Tetragonal NiPtCo2Al8 from first principles

NiPtCo2Al8 was modelled from PtCuAl4 (I422; itself made from Al2Cu by substitution) by replacing Cu by Co, then replacing 50% of the Pt by Ni in an ordered pattern.

We optimised the atoms and lattice with plane-wave PBE in VASP, keeping the symmetry. For comparison we relaxed it with the machine-learned potential MACE-MPA-0 and r2SCAN (VASP).

Computing times, on virtual CPUs of a shared server
Method | k-points | One run
PBE (VASP) | 6×6×6 | 3.3 min on 1 CPU
r2SCAN (VASP) | 6×6×6 | 3.1 min on 4 CPUs
MACE-MPA-0 | n/a | under 1 s on 1 CPU
One run is the wall time to compute the 12-atom cell from scratch, at fixed geometry with those k-points, plus any analysis of its bands, orbitals and charges, which differs between methods.

The density of states is a broadened average over interpolated bands, and can be 20% or more from the value at the Fermi level itself. The properties listed below are for a state with no moment on Co or Ni.

Tetragonal, P422 (No. 89), with a = 5.853 Å, c = 5.163 Å
Al 8p (0.176, 0.313, 0.257)
Co 1a (0, 0, 0), 1d (1/2, 1/2, 1/2)
Ni 1b (0, 0, 1/2)
Pt 1c (1/2, 1/2, 0)

At 0 K, MACE-MPA-0 finds no imaginary vibration in a supercell of 24 atoms.

Property | PBE | MACE-MPA-0 | r2SCAN
Formation energy (eV/atom) | −0.493 | −0.515 | n/a
Volume per atom (Å³) | 14.74 | 14.52 | 14.38
Bulk modulus (GPa) | n/a | 116 | n/a
Density of states within 0.4 eV of E_F (states/eV per atom) | 0.50 | n/a | 0.44

It has no band gap in PBE. The force field EAM disagrees on the volume per atom, giving 15.96 Å³.